Ho2Mn3Sb3O14 (C2/m)

The starting structure is Materials Project mp-1224132.

Method
VASP relaxed the atoms and the lattice in PBE+U, with PBE PAW potentials (O, Mn_pv, Sb, Ho_3), a 520 eV cutoff, Gaussian smearing of 0.05 eV, U = 3.9 eV on Mn d and 4×4×4 k-points along the computed cell's own vectors. r2SCAN was run once at that geometry, with no U, from the same starting spins. The spins are collinear and spin–orbit coupling is left out, so no moment has an orbital part. An atom's moment is the part within a sphere round it, so the atoms' moments needn't add up to the cell's. In a test, such moments on V to Ni lay typically 0.2 to 0.4 μB from measured ordered moments. In a test, a search of spin orders like the one below ended with antiparallel spins for three in four known antiferromagnets, and with parallel ones for seven in eight ferromagnets.

Computing times, on virtual CPUs of a shared Intel Xeon server
Method | k-points | Work | Runs | Total CPU time
PBE+U (VASP) | 4×4×4 | 1 cell of 22 atoms, relaxed | 4 | 2.1 h
r2SCAN (VASP) | 4×4×4 | 1 cell of 22 atoms, fixed geometry | 1 | 48 min
A total includes any relaxation, mostly from another method's geometry, and further runs for band edges, spin states, other properties or references, whose cells and meshes can differ.

The 4f electrons of Ho are frozen in the core, as in Ho³⁺, so no computed moment includes theirs. By Hund's rules the free ion has 10 μB, from spin and orbit together, and a crystal's field can lower that. The PBE+U formation energy is against the pure elements, each relaxed by the same method but with no U on Mn. It includes the fitted corrections of Wang et al. (2021) that the Materials Project uses: −0.687 eV for each O and −1.668 eV for each Mn. In a test on known compounds, such values lay typically 0.05 eV per atom from measured enthalpies, and over 0.18 in one case of ten. It doesn't show whether the crystal is stable against other compounds.

Results
Net spin moment of the 22-atom cell, without the 4f electrons of Ho: PBE+U gives 14.00 μB, r2SCAN gives 14.00 μB
Formation energy: PBE+U gives −2.457 eV/atom
Volume: PBE+U gives 12.43 Å³ per atom

In PBE+U the state given has parallel spins, and a gap at the computed k-points. Its spins started with sizes of 5 μB on Mn. The crystal was first relaxed from a start with parallel spins, and two other patterns of signs were then tried at that geometry. The first state is the one given. The nearest other had antiparallel spins that don't cancel, with a net moment of 4.00 μB for this cell, and lay within 1 meV per atom of Mn of it, above or below. So small a difference leaves the true order open. The relaxation kept the symmetry of the atoms and their starting spins. Any distortions of under 0.02 Å were then averaged out.

Structure
The crystal is monoclinic, C2/m (No. 12), with a = 12.527 Å, b = 7.336 Å, c = 7.233 Å, β = 124.6°. These and the sites are of the conventional cell, and the computed one has 22 atoms.

Element | Site | Position | Spin moment in PBE+U, without the 4f electrons of Ho (μB) | Spin moment in r2SCAN, without the 4f electrons of Ho (μB)
O | 4i | 0.8714, 0, 0.1197 | 0.02 | 0.05
O | 4i | 0.4249, 0, 0.1787 | −0.02 | 0.00
O | 4i | 0.1685, 0, 0.4057 | 0.00 | 0.01
O | 8j | 0.1242, 0.2814, 0.5752 | 0.02 | 0.04
O | 8j | 0.1220, 0.2925, 0.1675 | 0.01 | 0.02
Mn | 4e | 1/4, 1/4, 0 | 4.67 | 4.60
Mn | 2d | 0, 1/2, 1/2 | 3.88 | 3.76
Sb | 2b | 0, 1/2, 0 | 0.01 | 0.01
Sb | 4f | 1/4, 1/4, 1/2 | 0.01 | 0.02
Ho | 2a | 0, 0, 0 | 0.01 | 0.01
Ho | 2c | 0, 0, 1/2 | 0.02 | 0.02